Relaxed structures: GaAl3O6

The amount of Si in GaAl3O6 was varied, by putting it in place of one Al atom (site 3 of 3) in cells of 40 and 20 atoms. In each cell the atoms and the lattice relaxed.

Si substituting for Al (site 3 of 3) in GaAl3O6 (R3), 8.33% Si, relaxed in PBEsol (VASP):
{"group": "R3", "cell": {"a": 9.701, "c": 13.165}, "sites": [["Al", "3a", 0, 0, 0.3479], ["Al", "3a", 0, 0, 0.8577], ["Al", "9b", 0.1655, 0.831, 0.1869], ["Al", "9b", 0.167, 0.8324, 0.9816], ["Al", "9b", 0.1672, 0.3354, 0.6809], ["Ga", "3a", 0, 0, 0.14], ["Ga", "9b", 0.1666, 0.8316, 0.4692], ["O", "9b", 0.0014, 0.655, 0.2529], ["O", "9b", 0.0042, 0.1587, 0.2534], ["O", "9b", 0.0046, 0.1657, 0.5913], ["O", "9b", 0.0095, 0.3564, 0.7505], ["O", "9b", 0.0122, 0.8232, 0.0835], ["O", "9b", 0.0122, 0.8621, 0.7474], ["O", "9b", 0.1674, 0.4885, 0.5865], ["O", "9b", 0.1769, 0.6898, 0.0833], ["Si", "3a", 0, 0, 0.6522]]}

Si substituting for Al (site 3 of 3) in GaAl3O6 (R3), 16.7% Si, spin-polarized, relaxed in PBEsol (VASP):
20
Lattice="-4.8555 0 0 2.4277 4.205 0 2.4277 1.4017 -8.852" pbc="T T T"
Al 2.428 4.205 -8.733
O -0.634 1.529 -7.754
O 1.421 2.892 -7.754
O -0.787 3.99 -7.754
Ga -2.428 1.402 -6.992
Al 0 2.803 -6.341
O 0.92 1.422 -5.523
O -1.656 2.698 -5.523
O 0.737 4.291 -5.523
Al 2.428 4.205 -4.671
Al -2.428 1.402 -4.24
O -0.843 1.132 -3.344
O 1.869 2.909 -3.344
O -1.026 4.369 -3.344
Ga 0 2.803 -2.793
Al 2.428 4.205 -1.937
O 0.856 1.408 -0.931
O -1.636 2.76 -0.931
O 0.781 4.242 -0.931
Si -2.428 1.402 -0.156
